Cubic Cu2CdPb from first principles

This crystal was built from Li2CdSb (Fm-3m) by replacing Sb by Pb, then replacing Li by Cu.

Method
The geometry is from PBEsol (VASP, 520 eV cutoff) under symmetry constraints. Values from the machine-learned potential PET-OMat-S, r2SCAN (VASP) and LDA (Quantum ESPRESSO) follow a separate relaxation.

Computing times, on virtual CPUs of a shared server
Method | k-points | One run
PBEsol (VASP) | 9×9×9 | not given
LDA (Quantum ESPRESSO) | 9×9×9 | 2.8 min on 1 CPU
r2SCAN (VASP) | 9×9×9 | not given
PET-OMat-S | n/a | under 1 s on 1 CPU
One run is the wall time to compute the 4-atom cell from scratch, at fixed geometry with those k-points, plus any analysis of its bands, orbitals and charges, which differs between methods.

A machine-learned potential finds that this structure, once disturbed, distorts and gains at least 90 meV per atom. The density of states is a broadened average over interpolated bands, and can be 20% or more from the value at the Fermi level itself. The Fermi velocity is from interpolated bands, which at times puts it 10 to 20% too low.

Structure
The crystal is cubic (Fm-3m). Its primitive cell in extended XYZ format, in Å:
4
Lattice="0 3.2826 3.2826 3.2826 0 3.2826 3.2826 3.2826 0" pbc="T T T"
Cu 4.924 4.924 4.924
Cu 1.641 1.641 1.641
Cd 0 0 0
Pb 3.283 3.283 3.283

Properties
Property | PBEsol | PET-OMat-S | r2SCAN | LDA
Formation energy (eV/atom) | 0.254 | 0.232 | n/a | 0.277
Volume per atom (Å³) | 17.69 | 18.66 | 18.09 | 16.78
Bulk modulus (GPa) | 81 | 68 | n/a | n/a
Density of states at E_F (states/eV per atom) | 0.31 | n/a | 0.29 | 0.31
Shear modulus (GPa) | 1 | 5 | n/a | n/a
Debye temperature from elasticity (K) | 35 | 93 | n/a | n/a
Highest phonon at Γ (cm⁻¹) | 116 | 110 | n/a | n/a
Mean Fermi velocity (10⁵ m/s) | 11.3 | n/a | 11.9 | 11.2

It has no band gap in PBEsol.

Stability
At 0 K, PBEsol finds no imaginary vibration at the zone centre, though PBEsol in the program Quantum ESPRESSO finds almost no stiffness against one strain. In PBEsol it is unstable against its elements.